Relaxed structures: C2H2N2S

Hydrostatic pressure was applied to C2H2N2S. The atoms and the lattice relaxed at each pressure.

C2H2N2S (Pnma), relaxed in HSE06+D3(BJ):
{"group": "Pnma", "cell": {"a": 9.575, "b": 6.19, "c": 6.744}, "sites": [["C", "4c", 0.1326, 0.25, 0.4485], ["C", "4c", 0.2431, 0.25, 0.5941], ["H", "4c", 0.0464, 0.75, 0.1206], ["H", "4c", 0.1051, 0.75, 0.8782], ["N", "4c", 0.0405, 0.25, 0.3394], ["N", "4c", 0.129, 0.75, 0.0251], ["S", "4c", 0.1973, 0.25, 0.8308]]}

C2H2N2S (Pnma), at 2 GPa, relaxed in r2SCAN+D3(BJ):
{"group": "Pnma", "cell": {"a": 9.678, "b": 5.754, "c": 6.135}, "sites": [["C", "4c", 0.1428, 0.25, 0.4596], ["C", "4c", 0.247, 0.75, 0.1174], ["H", "4c", 0.0377, 0.75, 0.1472], ["H", "4c", 0.0953, 0.75, 0.8819], ["N", "4c", 0.0464, 0.25, 0.3486], ["N", "4c", 0.1197, 0.75, 0.0433], ["S", "4c", 0.2051, 0.25, 0.8763]]}

C2H2N2S (Pnma), at 2 GPa, relaxed in rVV10:
{"group": "Pnma", "cell": {"a": 9.689, "b": 5.78, "c": 6.113}, "sites": [["C", "4c", 0.1416, 0.25, 0.4629], ["C", "4c", 0.2467, 0.75, 0.1197], ["H", "4c", 0.0352, 0.75, 0.1459], ["H", "4c", 0.095, 0.75, 0.8789], ["N", "4c", 0.0436, 0.25, 0.3525], ["N", "4c", 0.1189, 0.75, 0.0427], ["S", "4c", 0.2069, 0.25, 0.8827]]}

C2H2N2S (Pnma), at 2 GPa, relaxed in HSE06+D3(BJ):
{"group": "Pnma", "cell": {"a": 9.553, "b": 5.797, "c": 6.241}, "sites": [["C", "4c", 0.1402, 0.25, 0.4585], ["C", "4c", 0.2473, 0.75, 0.1124], ["H", "4c", 0.0355, 0.75, 0.1368], ["H", "4c", 0.0966, 0.75, 0.878], ["N", "4c", 0.0441, 0.25, 0.348], ["N", "4c", 0.1198, 0.75, 0.037], ["S", "4c", 0.2064, 0.25, 0.8671]]}

C2H2N2S (Pnma), at 4 GPa, relaxed in r2SCAN+D3(BJ) (doubtful: two programs disagree under rVV10):
{"group": "Pnma", "cell": {"a": 9.643, "b": 5.666, "c": 5.716}, "sites": [["C", "4c", 0.1511, 0.25, 0.4764], ["C", "4c", 0.2348, 0.75, 0.1387], ["H", "4c", 0.0252, 0.75, 0.1646], ["H", "4c", 0.0853, 0.75, 0.8815], ["N", "4c", 0.0494, 0.25, 0.3693], ["N", "4c", 0.1081, 0.75, 0.0555], ["S", "4c", 0.2179, 0.25, 0.9163]]}

C2H2N2S (Pnma), at 4 GPa, relaxed in rVV10 (doubtful: two programs disagree under rVV10):
{"group": "Pnma", "cell": {"a": 9.661, "b": 5.685, "c": 5.731}, "sites": [["C", "4c", 0.15, 0.25, 0.4777], ["C", "4c", 0.2352, 0.75, 0.1391], ["H", "4c", 0.0237, 0.75, 0.1628], ["H", "4c", 0.085, 0.75, 0.8792], ["N", "4c", 0.0474, 0.25, 0.3706], ["N", "4c", 0.1079, 0.75, 0.0545], ["S", "4c", 0.2185, 0.25, 0.9192]]}

C2H2N2S (Pnma), at 4 GPa, relaxed in HSE06+D3(BJ):
{"group": "Pnma", "cell": {"a": 9.562, "b": 5.683, "c": 5.786}, "sites": [["C", "4c", 0.1499, 0.25, 0.4736], ["C", "4c", 0.2348, 0.75, 0.1336], ["H", "4c", 0.0234, 0.75, 0.1543], ["H", "4c", 0.0865, 0.75, 0.8775], ["N", "4c", 0.0492, 0.25, 0.3652], ["N", "4c", 0.1084, 0.75, 0.0495], ["S", "4c", 0.2188, 0.25, 0.9077]]}

C2H2N2S (Pnma), at 8 GPa, relaxed in r2SCAN+D3(BJ):
{"group": "Pnma", "cell": {"a": 9.533, "b": 5.443, "c": 5.396}, "sites": [["C", "4c", 0.1574, 0.25, 0.4888], ["C", "4c", 0.2249, 0.75, 0.1547], ["H", "4c", 0.0148, 0.75, 0.1855], ["H", "4c", 0.0732, 0.75, 0.883], ["N", "4c", 0.0505, 0.25, 0.3868], ["N", "4c", 0.097, 0.75, 0.0673], ["S", "4c", 0.2262, 0.25, 0.9474]]}

C2H2N2S (Pnma), at 8 GPa, relaxed in rVV10:
{"group": "Pnma", "cell": {"a": 9.559, "b": 5.46, "c": 5.44}, "sites": [["C", "4c", 0.1549, 0.25, 0.4881], ["C", "4c", 0.2274, 0.75, 0.1536], ["H", "4c", 0.0161, 0.75, 0.1853], ["H", "4c", 0.074, 0.75, 0.8824], ["N", "4c", 0.0477, 0.25, 0.3852], ["N", "4c", 0.0987, 0.75, 0.0668], ["S", "4c", 0.2243, 0.25, 0.9469]]}

C2H2N2S (Pnma), at 8 GPa, relaxed in HSE06+D3(BJ):
{"group": "Pnma", "cell": {"a": 9.493, "b": 5.45, "c": 5.4}, "sites": [["C", "4c", 0.1572, 0.25, 0.4874], ["C", "4c", 0.2241, 0.75, 0.1525], ["H", "4c", 0.0134, 0.75, 0.1797], ["H", "4c", 0.0736, 0.75, 0.8797], ["N", "4c", 0.0512, 0.25, 0.3844], ["N", "4c", 0.0969, 0.75, 0.0639], ["S", "4c", 0.2273, 0.25, 0.9445]]}
